Crystal record: BaSrCdO3 (Imm2)

BaSrCdO3 was derived from BaSrCuO3 (Imm2; itself made from Sr2CuO3 by substitution) by replacing Cu by Cd.

Method
We optimised the atoms and lattice with plane-wave PBEsol in VASP, keeping the symmetry. We then ran PBE (GPAW) on the result. For comparison we relaxed it with the machine-learned potential CHGNet 0.3.0.

Computing times, on virtual CPUs of a shared server
Method | k-points | One run
PBEsol (VASP) | 10×10×10 | not given
PBE (GPAW) | 10×10×10 | 7.8 min on 4 CPUs
revTPSS (VASP) | 10×10×10 | not given
CHGNet 0.3.0 | n/a | under 1 s on 1 CPU
One run is the wall time to compute the 6-atom cell from scratch, at fixed geometry with those k-points, plus any analysis of its bands, orbitals and charges, which differs between methods.

A machine-learned potential finds that this structure, once disturbed, distorts and gains at least 32 meV per atom.

Structure
Orthorhombic, Imm2 (No. 44), with a = 3.578 Å, b = 4.309 Å, c = 13.595 Å
O 2a (0, 0, 0.9909), 2b (1/2, 0, 0.3386), 2b (0, 1/2, 0.1669)
Cd 2b (0, 1/2, 0.0009)
Sr 2b (0, 1/2, 0.3499)
Ba 2b (1/2, 0, 0.1527)

Ba has 7 O at 2.53 to 2.83 Å; Sr has 7 O at 2.49 to 2.80 Å; Cd has 4 O at 2.16 to 2.26 Å.

Stability
At 0 K, CHGNet 0.3.0 finds it unstable, with imaginary vibration at the zone centre (down to 113i cm⁻¹).

Properties
Property | PBEsol | CHGNet 0.3.0 | PBE
Band gap (eV) | 0.69 | n/a | 0.77
Formation energy (eV/atom) | −2.078 | n/a | n/a
Volume per atom (Å³) | 17.46 | 18.19 | n/a
Harmonic-mean electron mass (m_e) | 0.378 | n/a | 0.399
Harmonic-mean hole mass (m_e) | 1.34 | n/a | 1.40

In PBEsol the gap is indirect; the valence edge is mainly O p.